Eu2Os3Tl10 (P4/mbm)

The starting structure is that of Er2Os3Ga10 (P4/mbm), with Er replaced by Eu, and Ga replaced by Tl.

VASP relaxed the atoms and the lattice in PBE+U, with PBE PAW potentials (Eu, Os, Tl_d), a 520 eV cutoff, Gaussian smearing of 0.1 eV, U = 6 eV on Eu f and 3×3×4 k-points along the computed cell's own vectors. The spins are collinear and spin–orbit coupling is left out, so no moment has an orbital part. An atom's moment is the part within a sphere round it, so the atoms' moments needn't add up to the cell's. In a test, a search of spin orders like the one below ended with antiparallel spins for three in four known antiferromagnets, and with parallel ones for seven in eight ferromagnets.

Computing times, on virtual CPUs of a shared server
Method | k-points | Work | Runs | Total CPU time
PBE+U (VASP) | 3×3×4 | 1 cell of 30 atoms, relaxed | 4 | 59 h
A total includes any relaxation, mostly from another method's geometry, and further runs for band edges, spin states, other properties or references, whose cells and meshes can differ.

A machine-learned potential finds that the relaxed structure, once disturbed, distorts and gains about 79 meV per atom or more. The PBE+U formation energy is against the pure elements, each relaxed by the same method, and has no fitted corrections. In a test on known compounds, such values lay typically 0.05 eV per atom from measured enthalpies, and over 0.18 in one case of ten.

The crystal is tetragonal, P4/mbm (No. 127), with a = 10.422 Å, c = 6.784 Å. These and the sites are of the conventional cell, and the computed one has 30 atoms.

Element | Site | Position | Spin moment in PBE+U (μB)
Eu | 4g | 0.1783, 0.3217, 0 | 6.73
Os | 4h | 0.1771, 0.3229, 1/2 | −0.14
Os | 2a | 0, 0, 0 | −0.01
Tl | 16l | 0.2042, 0.0664, 0.2786 | 0.00
Tl | 4f | 0, 1/2, 0.2791 | 0.00

Net spin moment of the 30-atom cell: PBE+U gives 27.91 μB
Formation energy: PBE+U gives 0.389 eV/atom
Volume: PBE+U gives 24.56 Å³ per atom

In PBE+U the state given has parallel spins, and no gap or one of under 0.1 eV. Its spins started with sizes of 7 μB on Eu. The crystal was first relaxed from a start with parallel spins, and two other patterns of signs were then tried at that geometry. The first state is the one given. The nearest other had antiparallel spins that don't cancel, with a net moment of 13.96 μB for this cell, and lay within 1 meV per atom of Eu of it, above or below. So small a difference leaves the true order open. The relaxation kept the symmetry of the atoms and their starting spins. Any distortions of under 0.02 Å were then averaged out.

As the formation energy is positive, the crystal is unstable against its elements in this method.